Relaxed structures: Se

One point defect at a time was put into pure Se: Se vacancy; O interstitial; Cu interstitial. The perfect cell has 27 atoms. Its lattice was held, and the atoms relaxed.

A neutral Cu interstitial in Se (P3121), 27-atom cell, relaxed in PBE+D3(BJ) (VASP):
28
Lattice="6.0969 -3.5201 5.1334 0 -7.0401 -5.1334 6.0969 3.5201 -5.1334" pbc="T T T"
Se 7.153 -3.598 -8.562
Se 5.603 -2.715 -6.86
Se 5.586 -4.456 -5.123
Se 7.484 -0.607 -5.101
Se 9.679 -4.577 -5.017
Se 5.258 -7.15 -3.583
Se 9.156 -7.069 -3.429
Se 11.155 -3.554 -3.374
Se 7.114 -3.512 -3.447
Se 2.867 -3.406 -3.401
Se 5.004 0.071 -3.408
Se 9.158 0.07 -3.44
Cu 1.921 -5.283 -2.083
Se 7.595 -6.14 -1.763
Se 5.583 -2.671 -1.742
Se 9.591 -2.655 -1.722
Se 1.304 -2.315 -1.697
Se 3.509 0.928 -1.694
Se 7.654 0.935 -1.71
Se 3.935 -6.351 -1.603
Se 11.553 -0.91 -0.121
Se 7.531 -7.84 -0.024
Se 5.575 -4.422 -0.043
Se 9.608 -4.378 0.006
Se 3.555 -0.863 -0.022
Se 7.646 -0.893 -0.046
Se 7.103 -3.47 1.709
Se 5.544 -2.634 3.389
